Relaxed structures: SnGe4STe4

In SnGe4STe4, one Te atom in 12 (site 2 of 4) was replaced by Sb or I. All runs used one cell of 30 atoms, in which the atoms and the lattice relaxed.

SnGe4STe4 (Cm), relaxed in r2SCAN+rVV10 (our DFT code):
{"group": "Cm", "cell": {"a": 7.193, "b": 4.159, "c": 18.044, "beta": 97.67}, "sites": [["Ge", "2a", 0.1979, 0, 0.5954], ["Ge", "2a", 0.2974, 0.5, 0.3924], ["Ge", "2a", 0.397, 0, 0.1912], ["Ge", "2a", 0.4964, 0.5, 0.9902], ["S", "2a", 0.4019, 0.5, 0.7044], ["Sn", "2a", 0.0923, 0.5, 0.7758], ["Te", "2a", 0.0041, 0.5, 0.5131], ["Te", "2a", 0.1035, 0, 0.3102], ["Te", "2a", 0.2032, 0.5, 0.109], ["Te", "2a", 0.3027, 0, 0.908]]}

Sb substituting for Te (site 2 of 4) in SnGe4STe4 (Cm), 1 in 12, relaxed in r2SCAN+rVV10 (our DFT code):
30
Lattice="-6.2034 3.6282 -0.0078 6.1629 3.5582 0.0157 -2.0888 -1.2059 -17.7428" pbc="T T T"
Ge -4.172 2.392 -17.589
Ge -0.054 2.377 -17.581
Ge 4.075 2.353 -17.64
Te -0.03 -0.017 -16.108
Te -2.109 3.597 -16.105
Te 2.02 3.562 -16.097
Sn -2.097 1.194 -13.801
Sn 2.028 1.171 -13.791
Sn -0.055 4.773 -13.793
S -4.153 2.404 -12.517
S -0.035 2.388 -12.509
S 4.088 2.36 -12.506
Ge -0.022 -0.012 -10.569
Ge -2.102 3.588 -10.558
Ge 2.016 3.572 -10.55
Te -2.079 1.195 -9.098
Te 2.032 1.173 -9.085
Te -0.045 4.788 -9.09
Ge -0.024 2.318 -6.892
Ge -4.208 2.448 -6.9
Ge 4.145 2.393 -6.884
Te -2.091 3.6 -5.472
Te 2.032 3.575 -5.465
Sb -0.01 -0.006 -5.395
Ge 1.975 1.14 -3.434
Ge -2.007 1.157 -3.442
Ge -0.042 4.87 -3.434
Te -4.134 2.417 -1.919
Te -0.014 2.397 -1.911
Te 4.102 2.368 -1.903

Sb substituting for Te (site 2 of 4) in SnGe4STe4 (Cm), 1 in 12, relaxed in rVV10 (our DFT code):
30
Lattice="-6.3454 3.7093 -0.0027 6.3058 3.6407 0.0055 -2.1139 -1.2205 -18.3785" pbc="T T T"
Ge -0.034 2.45 -18.19
Ge 4.199 2.424 -18.231
Ge -4.241 2.455 -18.192
Te -0.008 -0.005 -16.694
Te -2.134 3.693 -16.685
Te 2.092 3.656 -16.682
Sn -2.123 1.236 -14.261
Sn 2.099 1.212 -14.256
Sn -0.031 4.893 -14.259
S 4.206 2.428 -12.955
S -4.226 2.474 -12.956
S -0.01 2.453 -12.953
Ge -0.004 -0.002 -10.946
Ge -2.131 3.679 -10.949
Ge 2.081 3.665 -10.947
Te -2.103 1.236 -9.455
Te -0.021 4.911 -9.452
Te 2.111 1.219 -9.445
Ge -4.311 2.497 -7.152
Ge -0.033 2.368 -7.149
Ge 4.23 2.442 -7.141
Te -2.141 3.684 -5.711
Te 2.081 3.654 -5.708
Sb -0.007 -0.004 -5.631
Ge -2.068 1.189 -3.543
Ge 2.036 1.176 -3.526
Ge -0.044 4.964 -3.54
Te 4.188 2.418 -2.004
Te -4.23 2.467 -1.999
Te -0.018 2.453 -1.997

Sb substituting for Te (site 2 of 4) in SnGe4STe4 (Cm), 1 in 12, relaxed in LDA (CP2K):
30
Lattice="-6.1531 3.5957 -0.0109 6.1157 3.5309 0.0217 -2.0868 -1.2048 -17.2077" pbc="T T T"
Ge 4.031 2.327 -17.11
Ge -4.151 2.363 -17.07
Ge -0.066 2.35 -17.059
Te -0.044 -0.026 -15.561
Te -2.105 3.558 -15.555
Te 1.991 3.525 -15.544
Sn -2.09 1.178 -13.371
Sn 2.003 1.156 -13.357
Sn -0.062 4.727 -13.36
S -4.13 2.375 -12.059
S 4.044 2.335 -12.038
S -0.046 2.363 -12.048
Ge -0.032 -0.019 -10.307
Ge 1.994 3.539 -10.299
Ge -2.092 3.553 -10.31
Te -2.075 1.181 -8.821
Te 2.01 1.16 -8.808
Te -0.052 4.74 -8.81
Ge -0.026 2.296 -6.752
Ge -4.177 2.425 -6.763
Ge 4.112 2.374 -6.744
Te 2.013 3.544 -5.289
Te -2.077 3.567 -5.299
Sb -0.014 -0.008 -5.248
Ge 1.968 1.136 -3.372
Ge -2 1.151 -3.381
Ge -0.04 4.819 -3.37
Te 4.064 2.346 -1.808
Te -4.101 2.393 -1.829
Te -0.016 2.378 -1.818

I substituting for Te (site 2 of 4) in SnGe4STe4 (Cm), 1 in 12, relaxed in r2SCAN+rVV10 (our DFT code):
30
Lattice="-6.2675 3.553 0.0195 6.3242 3.6513 -0.0389 -2.0236 -1.1683 -17.7999" pbc="T T T"
Ge -4.083 2.425 -17.565
Ge 0.116 2.456 -17.584
Ge 4.312 2.49 -17.583
Te 0.085 0.049 -16.103
Te -1.986 3.631 -16.118
Te 2.209 3.669 -16.137
Sn -2.005 1.238 -13.779
Sn 2.201 1.271 -13.797
Sn 0.126 4.849 -13.798
S -4.133 2.427 -12.489
S 0.093 2.412 -12.508
S 4.314 2.491 -12.527
Ge 0.037 0.021 -10.674
Ge -2.039 3.601 -10.667
Ge 2.156 3.638 -10.687
Te -2.069 1.207 -9.164
Te 2.147 1.24 -9.188
Te 0.067 4.809 -9.184
Ge 4.061 2.345 -7.164
Ge 0.043 2.625 -7.155
Ge -3.972 2.278 -7.136
I 0.007 0.004 -5.624
Te -2.052 3.589 -5.577
Te 2.139 3.633 -5.596
Ge 2.158 1.246 -3.357
Ge 0.057 4.775 -3.354
Ge -2.104 1.215 -3.335
Te -4.179 2.377 -1.88
Te 0.026 2.397 -1.899
Te 4.227 2.44 -1.921

I substituting for Te (site 2 of 4) in SnGe4STe4 (Cm), 1 in 12, relaxed in rVV10 (our DFT code):
30
Lattice="-6.405 3.6391 0.0182 6.456 3.7274 -0.0364 -2.0737 -1.1973 -18.3357" pbc="T T T"
Ge -4.184 2.477 -18.077
Ge 0.104 2.505 -18.095
Ge 4.391 2.535 -18.096
Te 0.082 0.047 -16.593
Te -2.036 3.712 -16.601
Te 2.247 3.747 -16.619
Sn -2.056 1.26 -14.171
Sn 2.237 1.292 -14.19
Sn 0.114 4.956 -14.189
S -4.216 2.481 -12.857
S 0.091 2.475 -12.875
S 4.393 2.536 -12.889
Ge 0.029 0.017 -10.984
Ge -2.093 3.681 -10.995
Ge 2.192 3.713 -11.013
Te 2.192 1.265 -9.472
Te 0.062 4.914 -9.467
Te -2.118 1.236 -9.449
Ge 4.141 2.391 -7.376
Ge 0.034 2.681 -7.367
Ge -4.066 2.328 -7.349
I 0.009 0.005 -5.789
Te -2.101 3.672 -5.759
Te 2.181 3.711 -5.778
Ge 2.195 1.267 -3.461
Ge 0.05 4.886 -3.46
Ge -2.149 1.239 -3.442
Te -4.269 2.436 -1.958
Te 0.026 2.452 -1.976
Te 4.317 2.492 -1.998

I substituting for Te (site 2 of 4) in SnGe4STe4 (Cm), 1 in 12, relaxed in LDA (CP2K):
30
Lattice="-6.2154 3.5257 0.0161 6.2698 3.6199 -0.0323 -2.0175 -1.1648 -17.195" pbc="T T T"
Ge -4.059 2.401 -17.014
Ge 0.104 2.429 -17.03
Ge 4.263 2.461 -17.012
Te 0.07 0.04 -15.511
Te -1.983 3.592 -15.527
Te 2.174 3.632 -15.543
Sn -1.996 1.224 -13.326
Sn 2.176 1.257 -13.341
Sn 0.117 4.805 -13.342
S -4.119 2.406 -11.995
S 0.079 2.376 -12.011
S 4.264 2.462 -12.033
Ge 0.04 0.023 -10.412
Ge -2.025 3.572 -10.361
Ge 2.135 3.606 -10.377
Te 2.115 1.221 -8.853
Te 0.059 4.778 -8.852
Te -2.048 1.188 -8.836
Ge -3.968 2.274 -6.926
Ge 4.05 2.338 -6.949
Ge 0.04 2.572 -6.943
I 0.006 0.004 -5.361
Te 2.115 3.599 -5.352
Te -2.041 3.558 -5.336
Ge -2.099 1.214 -3.275
Ge 2.15 1.241 -3.295
Ge 0.056 4.721 -3.291
Te -4.151 2.358 -1.787
Te 0.021 2.372 -1.804
Te 4.19 2.419 -1.823
